Relaxed structures: Zr4NiCu

In Zr4NiCu, one Zr atom in 16 was replaced by Nb, Hf or Ta. All runs used one cell of 24 atoms, in which the atoms and the lattice relaxed.

Zr4NiCu (I422), relaxed in HISS (doubtful: the cell's symmetry or starting geometry may have kept it from a lower structure):
{"group": "I422", "cell": {"a": 6.516, "c": 5.317}, "sites": [["Cu", "2b", 0, 0, 0.5], ["Ni", "2a", 0, 0, 0], ["Zr", "8j", 0.1622, 0.3378, 0.25]]}

Nb substituting for Zr in Zr4NiCu (I422), 1 in 16, relaxed in r2SCAN:
24
Lattice="0.0523 -6.5579 -5.1329 -6.5579 0.0523 5.1329 -0.0593 6.5649 -5.1421" pbc="T T T"
Zr -2.242 -1.024 -6.396
Zr -1.088 2.218 -6.42
Cu -3.265 -3.233 -5.121
Ni -6.549 0.056 -5.129
Zr -2.187 -5.49 -3.851
Zr -1.05 -2.207 -3.852
Nb -4.311 -0.998 -3.855
Zr -2.274 1.04 -3.855
Zr -5.52 2.264 -3.859
Zr -1.083 4.356 -3.857
Ni -3.258 -3.235 -2.582
Cu -6.547 0.049 -2.59
Cu -0.003 0.002 -2.566
Ni -3.315 3.314 -2.572
Zr -4.289 -5.488 -1.258
Zr -5.46 -2.152 -1.327
Zr -2.237 -1.034 -1.311
Zr -4.338 1.072 -1.315
Zr -1.095 2.226 -1.29
Zr -5.518 4.412 -1.251
Cu -3.252 -3.254 -0.003
Ni -6.558 0.051 -0.006
Zr -4.329 -1.022 1.282
Zr -5.516 2.283 1.279

Nb substituting for Zr in Zr4NiCu (I422), 1 in 16, relaxed in PBEsol:
24
Lattice="0.0263 -6.5079 -5.0407 -6.5079 0.0263 5.0407 -0.032 6.5136 -5.0482" pbc="T T T"
Zr -2.227 -1.028 -6.286
Zr -1.063 2.205 -6.304
Cu -3.251 -3.222 -5.029
Ni -6.498 0.027 -5.039
Ni -0.004 0.002 -5.046
Cu -3.271 3.268 -5.049
Zr -2.195 -5.461 -3.781
Zr -1.045 -2.197 -3.784
Nb -4.283 -1.008 -3.785
Zr -2.26 1.014 -3.785
Zr -5.471 2.23 -3.786
Zr -1.053 4.311 -3.788
Ni -3.247 -3.224 -2.532
Cu -6.496 0.023 -2.541
Cu -0.006 0.003 -2.522
Ni -3.272 3.271 -2.524
Zr -5.429 -2.161 -1.3
Zr -2.223 -1.036 -1.283
Zr -4.302 1.048 -1.285
Zr -1.069 2.211 -1.266
Zr -4.278 -5.462 -1.239
Zr -5.461 4.353 -1.23
Zr -4.292 -1.024 1.259
Zr -5.471 2.247 1.258

Nb substituting for Zr in Zr4NiCu (I422), 1 in 16, relaxed in HISS (doubtful: the cells may differ in a second way, such as a distortion that only some of them made, so their differences needn't come from the stated change):
24
Lattice="0.372 -6.5625 -5.1696 -6.5625 0.372 5.1696 -0.3819 6.5724 -5.1822" pbc="T T T"
Ni -0.015 0.004 -10.337
Cu -0.009 0.001 -7.773
Zr -1.231 2.256 -6.48
Zr -2.242 -0.865 -6.406
Cu -3.107 -3.092 -5.167
Zr -1.907 -5.372 -3.879
Zr -0.875 -2.203 -3.886
Nb -4.296 -0.816 -3.885
Zr -2.295 1.185 -3.885
Zr -5.683 2.604 -3.884
Zr -1.256 4.397 -3.89
Ni -3.103 -3.098 -2.602
Ni -3.465 3.494 -2.59
Zr -2.24 -0.893 -1.364
Zr -4.345 1.238 -1.365
Zr -5.348 -1.878 -1.335
Zr -1.224 2.249 -1.29
Zr -5.73 4.694 -1.266
Zr -3.991 -5.333 -1.224
Cu -3.088 -3.078 -0.005
Ni -6.548 0.387 -0.011
Zr -4.306 -0.836 1.291
Zr -5.645 2.596 1.289
Cu -6.548 0.382 2.587

Nb substituting for Zr in Zr4NiCu (I422), 1 in 16, relaxed in HSE06 (doubtful: the cells may differ in a second way, such as a distortion that only some of them made, so their differences needn't come from the stated change):
24
Lattice="0.3369 -6.5549 -5.1614 -6.5549 0.3369 5.1614 -0.3465 6.5646 -5.1737" pbc="T T T"
Zr -1.21 2.251 -6.465
Zr -2.235 -0.884 -6.413
Cu -3.121 -3.098 -5.155
Ni -6.563 0.343 -5.16
Zr -1.937 -5.381 -3.873
Zr -0.898 -2.197 -3.879
Nb -4.283 -0.825 -3.879
Zr -2.302 1.156 -3.879
Zr -5.655 2.56 -3.878
Zr -1.24 4.383 -3.884
Ni -3.115 -3.105 -2.598
Cu -6.556 0.337 -2.602
Ni -3.447 3.466 -2.586
Zr -5.355 -1.907 -1.337
Zr -2.232 -0.908 -1.345
Zr -4.342 1.223 -1.344
Zr -1.207 2.248 -1.292
Zr -5.701 4.658 -1.259
Zr -4.019 -5.339 -1.239
Cu -3.104 -3.098 -0.005
Ni -6.547 0.348 -0.01
Zr -4.3 -0.852 1.289
Zr -5.63 2.555 1.287
Cu -6.547 0.344 2.582

Hf substituting for Zr in Zr4NiCu (I422), 1 in 16, relaxed in r2SCAN:
24
Lattice="-0.0773 -6.5658 -5.182 -6.5658 -0.0773 5.182 0.0798 6.5633 -5.1787" pbc="T T T"
Zr -2.234 -1.087 -6.47
Zr -1.028 2.211 -6.483
Cu -3.332 -3.311 -5.178
Ni -6.548 -0.095 -5.173
Zr -2.295 -5.54 -3.886
Zr -1.105 -2.225 -3.885
Hf -4.349 -1.108 -3.884
Zr -2.207 1.035 -3.884
Zr -5.466 2.136 -3.884
Zr -1.007 4.335 -3.886
Ni -3.336 -3.307 -2.596
Cu -6.552 -0.091 -2.591
Ni -3.242 3.244 -2.59
Zr -4.408 -5.56 -1.288
Zr -5.544 -2.299 -1.286
Zr -2.238 -1.087 -1.302
Zr -4.328 1.008 -1.299
Zr -1.031 2.213 -1.286
Zr -5.462 4.263 -1.301
Cu -3.321 -3.319 -0.001
Ni -6.563 -0.078 0.003
Zr -4.341 -1.097 1.296
Zr -5.472 2.157 1.299
Cu -6.562 -0.077 2.593

Hf substituting for Zr in Zr4NiCu (I422), 1 in 16, relaxed in PBEsol:
24
Lattice="-0.0325 -6.5197 -5.0774 -6.5197 -0.0325 5.0774 0.0345 6.5176 -5.0747" pbc="T T T"
Zr -1.036 2.203 -6.352
Zr -2.217 -1.056 -6.34
Cu -3.285 -3.267 -5.074
Ni -6.504 -0.048 -5.07
Zr -2.24 -5.484 -3.808
Zr -1.072 -2.21 -3.807
Hf -4.312 -1.071 -3.806
Zr -2.199 1.042 -3.806
Zr -5.451 2.169 -3.806
Zr -1.025 4.303 -3.807
Ni -3.289 -3.263 -2.542
Cu -6.508 -0.044 -2.538
Ni -3.242 3.245 -2.538
Zr -4.331 -5.498 -1.263
Zr -5.491 -2.247 -1.261
Zr -2.221 -1.056 -1.275
Zr -4.297 1.024 -1.272
Zr -1.038 2.205 -1.26
Zr -5.455 4.27 -1.274
Cu -3.276 -3.273 -0.001
Ni -6.516 -0.033 0.002
Zr -4.304 -1.061 1.27
Zr -5.458 2.184 1.272
Cu -6.516 -0.033 2.541

Hf substituting for Zr in Zr4NiCu (I422), 1 in 16, relaxed in HISS (doubtful: the cells may differ in a second way, such as a distortion that only some of them made, so their differences needn't come from the stated change):
24
Lattice="-0.3587 -6.6056 -5.2244 -6.6056 -0.3587 5.2244 0.3965 6.5678 -5.1767" pbc="T T T"
Zr -2.242 -1.241 -6.497
Zr -0.864 2.193 -6.5
Cu -3.468 -3.49 -5.195
Ni -6.559 -0.412 -5.171
Ni 0.015 -0.019 -5.202
Cu -3.079 3.089 -5.177
Zr -2.594 -5.727 -3.912
Zr -1.215 -2.268 -3.903
Hf -4.345 -1.268 -3.888
Zr -2.205 0.872 -3.888
Zr -5.344 1.862 -3.874
Zr -0.828 4.314 -3.879
Ni -3.488 -3.482 -2.606
Cu -6.566 -0.392 -2.582
Ni -3.095 3.091 -2.575
Zr -4.697 -5.752 -1.299
Zr -5.698 -2.602 -1.281
Zr -2.261 -1.224 -1.302
Zr -4.317 0.834 -1.28
Zr -0.883 2.212 -1.277
Zr -5.319 3.984 -1.272
Zr -4.369 -1.255 1.312
Zr -5.368 1.89 1.326
Cu -6.593 -0.362 2.625

Hf substituting for Zr in Zr4NiCu (I422), 1 in 16, relaxed in HSE06 (doubtful: the cells may differ in a second way, such as a distortion that only some of them made, so their differences needn't come from the stated change):
24
Lattice="-0.3338 -6.5864 -5.2014 -6.5864 -0.3338 5.2014 0.3496 6.5707 -5.1814" pbc="T T T"
Zr -2.253 -1.208 -6.486
Zr -0.896 2.204 -6.498
Cu -3.46 -3.459 -5.188
Ni -6.561 -0.364 -5.177
Ni 0.006 -0.005 -5.192
Cu -3.105 3.112 -5.182
Zr -2.561 -5.691 -3.899
Zr -1.205 -2.257 -3.895
Hf -4.35 -1.243 -3.889
Zr -2.207 0.9 -3.889
Zr -5.364 1.901 -3.882
Zr -0.852 4.316 -3.885
Ni -3.471 -3.454 -2.6
Cu -6.566 -0.354 -2.589
Ni -3.111 3.112 -2.585
Zr -4.658 -5.725 -1.295
Zr -5.676 -2.56 -1.282
Zr -2.261 -1.202 -1.301
Zr -4.315 0.854 -1.292
Zr -0.903 2.211 -1.279
Zr -5.333 4.017 -1.294
Zr -4.359 -1.237 1.303
Zr -5.377 1.921 1.309
Cu -6.581 -0.333 2.606

Ta substituting for Zr in Zr4NiCu (I422), 1 in 16, relaxed in r2SCAN:
24
Lattice="0.006 -6.5559 -5.1398 -6.5559 0.006 5.1398 -0.0069 6.5567 -5.1409" pbc="T T T"
Zr -2.247 -1.042 -6.39
Zr -1.063 2.206 -6.43
Cu -3.293 -3.252 -5.125
Ni -6.528 -0.01 -5.124
Zr -2.229 -5.51 -3.855
Zr -1.083 -2.205 -3.854
Ta -4.32 -1.038 -3.856
Zr -2.249 1.033 -3.856
Zr -5.487 2.199 -3.857
Zr -1.043 4.35 -3.858
Ni -3.292 -3.246 -2.587
Cu -6.534 -0.011 -2.586
Cu 0 0.003 -2.567
Ni -3.283 3.285 -2.572
Zr -5.482 -2.197 -1.311
Zr -2.248 -1.051 -1.32
Zr -4.324 1.035 -1.321
Zr -1.076 2.219 -1.281
Zr -5.485 4.356 -1.26
Zr -4.326 -5.522 -1.25
Cu -3.272 -3.275 -0.003
Ni -6.553 0.005 0.001
Zr -4.325 -1.044 1.285
Zr -5.488 2.245 1.287

Ta substituting for Zr in Zr4NiCu (I422), 1 in 16, relaxed in PBEsol:
24
Lattice="0.0057 -6.5061 -5.0488 -6.5061 0.0057 5.0488 -0.0062 6.5065 -5.0493" pbc="T T T"
Zr -2.23 -1.034 -6.284
Zr -1.051 2.196 -6.315
Cu -3.253 3.255 -5.051
Cu -3.265 -3.23 -5.036
Ni -6.481 -0.01 -5.035
Zr -2.211 -5.467 -3.787
Zr -1.064 -2.194 -3.787
Ta -4.291 -1.034 -3.787
Zr -2.24 1.016 -3.787
Zr -5.45 2.192 -3.787
Zr -1.033 4.306 -3.789
Ni -3.266 -3.224 -2.538
Cu -6.486 -0.009 -2.538
Cu -0.002 0.004 -2.522
Ni -3.255 3.257 -2.526
Zr -5.442 -2.184 -1.287
Zr -2.23 -1.04 -1.291
Zr -4.29 1.027 -1.29
Zr -1.06 2.205 -1.259
Zr -4.29 -5.48 -1.234
Zr -5.447 4.321 -1.238
Ni -6.505 0.007 0.001
Zr -4.288 -1.032 1.262
Zr -5.456 2.229 1.264

Ta substituting for Zr in Zr4NiCu (I422), 1 in 16, relaxed in HSE06 (doubtful: the cells may differ in a second way, such as a distortion that only some of them made, so their differences needn't come from the stated change):
24
Lattice="0.3179 -6.5584 -5.1592 -6.5584 0.3179 5.1592 -0.3229 6.5634 -5.1656" pbc="T T T"
Ni -0.009 -0.006 -10.31
Zr -1.197 2.243 -6.473
Zr -2.245 -0.89 -6.386
Zr -1.963 -5.4 -3.87
Zr -0.911 -2.195 -3.879
Ta -4.308 -0.863 -3.873
Zr -2.261 1.183 -3.873
Zr -5.639 2.533 -3.868
Zr -1.216 4.396 -3.888
Ni -3.132 -3.123 -2.596
Cu -6.559 0.308 -2.593
Ni -3.427 3.46 -2.583
Zr -2.255 -0.914 -1.38
Zr -4.335 1.199 -1.361
Zr -5.375 -1.931 -1.319
Zr -1.201 2.247 -1.274
Zr -5.694 4.628 -1.268
Zr -4.035 -5.374 -1.202
Cu -3.111 -3.101 -0.009
Ni -6.542 0.335 -0.004
Cu -3.454 3.444 0.006
Zr -4.302 -0.862 1.289
Zr -5.606 2.547 1.3
Cu -6.54 0.328 2.587
